Monoclinic Ta5MoC6 from first principles

The starting structure is that of TaC (Fm-3m), with 1/6 of the Ta replaced by Mo in one ordered arrangement.

Method
Quantum ESPRESSO relaxed the cell in PBEsol, with GBRV 1.5 ultrasoft PBEsol pseudopotentials, cutoffs of 50 Ry for the orbitals and 400 Ry for the density, and Gaussian smearing of 0.1 eV. A copy was also relaxed with the machine-learned potential PET-OMat-S.

Computing times, on virtual CPUs of a shared server
Method | k-points | One run
PBEsol (Quantum ESPRESSO) | 11×11×11 | 7.1 min on 16 CPUs
r2SCAN (VASP) | 11×11×11 | not given
PET-OMat-S | n/a | under 1 s on 1 CPU
One run is the wall time to compute the 12-atom cell from scratch, at fixed geometry with those k-points, plus any analysis of its bands, orbitals and charges, which differs between methods.

The density of states is a broadened average over interpolated bands, and can be 20% or more from the value at the Fermi level itself. The formation energy's elemental references include diamond-cubic C.

Structure
The crystal is monoclinic (C2/m). Its primitive cell in POSCAR format:
Ta5MoC6
1.0
0 -3.1287 0
-5.1813 1.5644 -0.0013
-1.415 1.5644 -8.0029
C Mo Ta
6 1 5
Direct
0.9993 0.249 0.7496
0.3323 0.2483 0.4164
0.0007 0.751 0.2504
0.6681 0.2519 0.0842
0.3319 0.7481 0.9158
0.6677 0.7517 0.5836
0 0.5 0.5
0 0 0
0.3356 0.0061 0.6652
0.6644 0.9939 0.3348
0.3353 0.5001 0.1705
0.6647 0.4999 0.8295

Properties
Method | Formation energy (eV/atom) | Volume per atom (Å³) | Bulk modulus (GPa) | Density of states within 0.4 eV of E_F (states/eV per atom)
PBEsol | −0.558 | 10.81 | n/a | 0.35
PET-OMat-S | −0.517 | 11.10 | 316 | n/a

It has no band gap in PBEsol, and the states at the Fermi level are mainly Ta d and Mo d.

Stability
At 0 K, PET-OMat-S finds it unstable, with imaginary vibration at the zone centre (down to 57i cm⁻¹).